Relaxed structures: Cu2In2SSe3

Biaxial strain was applied to Cu2In2SSe3 in the (100) plane. Positive strain is tensile. Indices refer to the conventional cell of the ordered crystal (C2). On the tetragonal axes of the simpler crystal in which S and Se aren't told apart, (100) is of the type {001}. The atoms and the rest of the lattice relaxed, so that the only stress is the imposed one.

Cu2In2SSe3 (C2), +1.5% biaxial strain in the (100) plane, relaxed in LDA (VASP):
{"group": "C2", "cell": {"a": 12.499, "b": 5.719, "c": 5.729, "beta": 117.19}, "sites": [["Cu", "4c", 0.1181, 0.885, 0.8529], ["In", "4c", 0.1236, 0.3664, 0.3777], ["S", "2b", 0, 0.0959, 0.5], ["Se", "2a", 0, 0.6573, 0], ["Se", "4c", 0.2498, 0.6219, 0.7868]]}

Cu2In2SSe3 (C2), +3% biaxial strain in the (100) plane, relaxed in LDA (VASP):
{"group": "C2", "cell": {"a": 12.33, "b": 5.804, "c": 5.814, "beta": 118.04}, "sites": [["Cu", "4c", 0.1181, 0.8849, 0.8527], ["In", "4c", 0.1235, 0.3667, 0.3773], ["S", "2b", 0, 0.0967, 0.5], ["Se", "2a", 0, 0.6567, 0], ["Se", "4c", 0.2498, 0.6217, 0.7856]]}

Cu2In2SSe3 (C2), +4.5% biaxial strain in the (100) plane, relaxed in LDA (VASP):
{"group": "C2", "cell": {"a": 12.156, "b": 5.889, "c": 5.899, "beta": 118.92}, "sites": [["Cu", "4c", 0.1181, 0.8848, 0.8523], ["In", "4c", 0.1234, 0.3669, 0.377], ["S", "2b", 0, 0.0975, 0.5], ["Se", "2a", 0, 0.6561, 0], ["Se", "4c", 0.2499, 0.6215, 0.7845]]}

Cu2In2SSe3 (C2), +4.5% biaxial strain in the (100) plane, other dimensions held, relaxed in LDA (VASP):
{"group": "C2", "cell": {"a": 12.785, "b": 5.889, "c": 5.899, "beta": 117.39}, "sites": [["Cu", "4c", 0.1182, 0.8853, 0.8523], ["In", "4c", 0.1235, 0.3666, 0.3778], ["S", "2b", 0, 0.0969, 0.5], ["Se", "2a", 0, 0.6546, 0], ["Se", "4c", 0.2499, 0.6223, 0.7837]]}
